Relaxed structures: Pd4Ag5

Biaxial strain was applied to Pd4Ag5 in the (001) plane. Positive strain is tensile. Indices refer to the conventional cell of the ordered crystal (C2/m). On the cubic axes of the simpler crystal in which Pd and Ag aren't told apart, (001) is of the type {210}. The atoms and the rest of the lattice relaxed, so that the only stress is the imposed one.

Pd4Ag5 (C2/m), relaxed in PBEsol (VASP):
{"group": "C2/m", "cell": {"a": 8.83, "b": 3.987, "c": 8.39, "beta": 107.89}, "sites": [["Ag", "2a", 0, 0, 0], ["Ag", "4i", 0.0011, 0, 0.3352], ["Ag", "4i", 0.1685, 0.5, 0.2227], ["Pd", "4i", 0.1672, 0.5, 0.5561], ["Pd", "4i", 0.1674, 0.5, 0.8885]]}

Pd4Ag5 (C2/m), -1.5% biaxial strain in the (001) plane, relaxed in r2SCAN (VASP):
{"group": "C2/m", "cell": {"a": 8.785, "b": 3.978, "c": 8.591, "beta": 106.53}, "sites": [["Ag", "2a", 0, 0, 0], ["Ag", "4i", 0.0012, 0, 0.3355], ["Ag", "4i", 0.1687, 0.5, 0.2227], ["Pd", "4i", 0.1669, 0.5, 0.8886], ["Pd", "4i", 0.1669, 0.5, 0.5556]]}

Pd4Ag5 (C2/m), -1.5% biaxial strain in the (001) plane, relaxed in PBEsol (VASP):
{"group": "C2/m", "cell": {"a": 8.697, "b": 3.928, "c": 8.487, "beta": 106.68}, "sites": [["Ag", "2a", 0, 0, 0], ["Ag", "4i", 0.0011, 0, 0.3353], ["Ag", "4i", 0.1684, 0.5, 0.2227], ["Pd", "4i", 0.167, 0.5, 0.5557], ["Pd", "4i", 0.1671, 0.5, 0.8886]]}

Pd4Ag5 (C2/m), -0.75% biaxial strain in the (001) plane, relaxed in r2SCAN (VASP):
{"group": "C2/m", "cell": {"a": 8.852, "b": 4.008, "c": 8.535, "beta": 107.05}, "sites": [["Ag", "2a", 0, 0, 0], ["Ag", "4i", 0.0012, 0, 0.3354], ["Ag", "4i", 0.1688, 0.5, 0.2228], ["Pd", "4i", 0.167, 0.5, 0.8886], ["Pd", "4i", 0.1671, 0.5, 0.5559]]}

Pd4Ag5 (C2/m), -0.75% biaxial strain in the (001) plane, relaxed in PBEsol (VASP):
{"group": "C2/m", "cell": {"a": 8.763, "b": 3.957, "c": 8.434, "beta": 107.22}, "sites": [["Ag", "2a", 0, 0, 0], ["Ag", "4i", 0.0011, 0, 0.3353], ["Ag", "4i", 0.1684, 0.5, 0.2227], ["Pd", "4i", 0.1671, 0.5, 0.556], ["Pd", "4i", 0.1673, 0.5, 0.8886]]}

Pd4Ag5 (C2/m), +0.75% biaxial strain in the (001) plane, relaxed in r2SCAN (VASP):
{"group": "C2/m", "cell": {"a": 8.986, "b": 4.069, "c": 8.449, "beta": 108.42}, "sites": [["Ag", "2a", 0, 0, 0], ["Ag", "4i", 0.0013, 0, 0.3353], ["Ag", "4i", 0.169, 0.5, 0.2228], ["Pd", "4i", 0.1673, 0.5, 0.5563], ["Pd", "4i", 0.1673, 0.5, 0.8885]]}

Pd4Ag5 (C2/m), +0.75% biaxial strain in the (001) plane, relaxed in PBEsol (VASP):
{"group": "C2/m", "cell": {"a": 8.896, "b": 4.017, "c": 8.352, "beta": 108.67}, "sites": [["Ag", "2a", 0, 0, 0], ["Ag", "4i", 0.0011, 0, 0.3352], ["Ag", "4i", 0.1686, 0.5, 0.2226], ["Pd", "4i", 0.1672, 0.5, 0.5562], ["Pd", "4i", 0.1675, 0.5, 0.8884]]}

Pd4Ag5 (C2/m), +1.5% biaxial strain in the (001) plane, relaxed in r2SCAN (VASP):
{"group": "C2/m", "cell": {"a": 9.053, "b": 4.099, "c": 8.416, "beta": 109.36}, "sites": [["Ag", "2a", 0, 0, 0], ["Ag", "4i", 0.0013, 0, 0.3353], ["Ag", "4i", 0.1691, 0.5, 0.2227], ["Pd", "4i", 0.1673, 0.5, 0.5564], ["Pd", "4i", 0.1674, 0.5, 0.8884]]}

Pd4Ag5 (C2/m), +1.5% biaxial strain in the (001) plane, relaxed in PBEsol (VASP):
{"group": "C2/m", "cell": {"a": 8.963, "b": 4.047, "c": 8.32, "beta": 109.56}, "sites": [["Ag", "2a", 0, 0, 0], ["Ag", "4i", 0.0011, 0, 0.3352], ["Ag", "4i", 0.1686, 0.5, 0.2226], ["Pd", "4i", 0.1672, 0.5, 0.5563], ["Pd", "4i", 0.1676, 0.5, 0.8883]]}

Pd4Ag5 (C2/m), +1.5% biaxial strain in the (001) plane, other dimensions held, relaxed in r2SCAN (VASP):
{"group": "C2/m", "cell": {"a": 9.053, "b": 4.099, "c": 8.5, "beta": 107.92}, "sites": [["Ag", "2a", 0, 0, 0], ["Ag", "4i", 0.0014, 0, 0.3355], ["Ag", "4i", 0.1693, 0.5, 0.2229], ["Pd", "4i", 0.1674, 0.5, 0.5563], ["Pd", "4i", 0.1675, 0.5, 0.8885]]}

Pd4Ag5 (C2/m), +1.5% biaxial strain in the (001) plane, other dimensions held, relaxed in PBEsol (VASP):
{"group": "C2/m", "cell": {"a": 8.962, "b": 4.047, "c": 8.401, "beta": 108.14}, "sites": [["Ag", "2a", 0, 0, 0], ["Ag", "4i", 0.0012, 0, 0.3353], ["Ag", "4i", 0.1688, 0.5, 0.2228], ["Pd", "4i", 0.1673, 0.5, 0.5563], ["Pd", "4i", 0.1677, 0.5, 0.8885]]}
